Relaxed structures: TiTaCu2

In TiTaCu2, every Ti atom was replaced by Ag or W. Each began in the structure of TiTaCu2, and the atoms and the lattice relaxed within its symmetry.

TiTaCu2 (P-6m2), relaxed in PBEsol (our DFT code):
{"group": "P-6m2", "cell": {"a": 2.719, "c": 9.044}, "sites": [["Cu", "2h", "1/3", "2/3", 0.2474], ["Ta", "1b", 0, 0, 0.5], ["Ti", "1a", 0, 0, 0]]}

TiTaCu2 (P-6m2), relaxed in r2SCAN+SOC (our DFT code):
{"group": "P-6m2", "cell": {"a": 2.742, "c": 9.076}, "sites": [["Cu", "2h", "1/3", "2/3", 0.2474], ["Ta", "1b", 0, 0, 0.5], ["Ti", "1a", 0, 0, 0]]}

TiTaCu2 (P-6m2), relaxed in HSE06 (our DFT code):
{"group": "P-6m2", "cell": {"a": 2.768, "c": 9.103}, "sites": [["Cu", "2h", "1/3", "2/3", 0.2459], ["Ta", "1b", 0, 0, 0.5], ["Ti", "1a", 0, 0, 0]]}

AgTaCu2 (P-6m2), relaxed in PBEsol (our DFT code):
{"group": "P-6m2", "cell": {"a": 2.768, "c": 8.829}, "sites": [["Ag", "1a", 0, 0, 0], ["Cu", "2h", "1/3", "2/3", 0.2495], ["Ta", "1b", 0, 0, 0.5]]}

AgTaCu2 (P-6m2), relaxed in TM (VASP):
{"group": "P-6m2", "cell": {"a": 2.773, "c": 8.847}, "sites": [["Ag", "1a", 0, 0, 0], ["Cu", "2h", "1/3", "2/3", 0.2492], ["Ta", "1b", 0, 0, 0.5]]}

AgTaCu2 (P-6m2), relaxed in r2SCAN+SOC (our DFT code):
{"group": "P-6m2", "cell": {"a": 2.787, "c": 8.897}, "sites": [["Ag", "1a", 0, 0, 0], ["Cu", "2h", "1/3", "2/3", 0.2504], ["Ta", "1b", 0, 0, 0.5]]}

AgTaCu2 (P-6m2), relaxed in HSE06 (our DFT code):
{"group": "P-6m2", "cell": {"a": 2.809, "c": 8.993}, "sites": [["Ag", "1a", 0, 0, 0], ["Cu", "2h", "1/3", "2/3", 0.2505], ["Ta", "1b", 0, 0, 0.5]]}

WTaCu2 (P-6m2), relaxed in PBEsol (our DFT code):
{"group": "P-6m2", "cell": {"a": 2.711, "c": 9.036}, "sites": [["Cu", "2h", "1/3", "2/3", 0.2458], ["Ta", "1b", 0, 0, 0.5], ["W", "1a", 0, 0, 0]]}

WTaCu2 (P-6m2), relaxed in TM (VASP):
{"group": "P-6m2", "cell": {"a": 2.719, "c": 9.05}, "sites": [["Cu", "2h", "1/3", "2/3", 0.2456], ["Ta", "1b", 0, 0, 0.5], ["W", "1a", 0, 0, 0]]}

WTaCu2 (P-6m2), relaxed in r2SCAN+SOC (our DFT code):
{"group": "P-6m2", "cell": {"a": 2.725, "c": 9.093}, "sites": [["Cu", "2h", "1/3", "2/3", 0.2459], ["Ta", "1b", 0, 0, 0.5], ["W", "1a", 0, 0, 0]]}

WTaCu2 (P-6m2), relaxed in HSE06 (our DFT code):
{"group": "P-6m2", "cell": {"a": 2.72, "c": 9.246}, "sites": [["Cu", "2h", "1/3", "2/3", 0.2456], ["Ta", "1b", 0, 0, 0.5], ["W", "1a", 0, 0, 0]]}

WTaCu2 (P-6m2), held on the lattice of TiTaCu2, relaxed in r2SCAN (our DFT code):
{"group": "P-6m2", "cell": {"a": 2.743, "c": 9.076}, "sites": [["Cu", "2h", "1/3", "2/3", 0.2457], ["Ta", "1b", 0, 0, 0.5], ["W", "1a", 0, 0, 0]]}

WTaCu2 (P-6m2), held on the lattice of TiTaCu2, relaxed in PBEsol (our DFT code):
{"group": "P-6m2", "cell": {"a": 2.719, "c": 9.044}, "sites": [["Cu", "2h", "1/3", "2/3", 0.2457], ["Ta", "1b", 0, 0, 0.5], ["W", "1a", 0, 0, 0]]}

WTaCu2 (P-6m2), held on the lattice of TiTaCu2, relaxed in TM (VASP):
{"group": "P-6m2", "cell": {"a": 2.732, "c": 9.038}, "sites": [["Cu", "2h", "1/3", "2/3", 0.2465], ["Ta", "1b", 0, 0, 0.5], ["W", "1a", 0, 0, 0]]}

WTaCu2 (P-6m2), held on the lattice of TiTaCu2, relaxed in r2SCAN+SOC (our DFT code):
{"group": "P-6m2", "cell": {"a": 2.742, "c": 9.076}, "sites": [["Cu", "2h", "1/3", "2/3", 0.2459], ["Ta", "1b", 0, 0, 0.5], ["W", "1a", 0, 0, 0]]}

WTaCu2 (P-6m2), held on the lattice of TiTaCu2, relaxed in HSE06 (our DFT code):
{"group": "P-6m2", "cell": {"a": 2.769, "c": 9.103}, "sites": [["Cu", "2h", "1/3", "2/3", 0.2457], ["Ta", "1b", 0, 0, 0.5], ["W", "1a", 0, 0, 0]]}
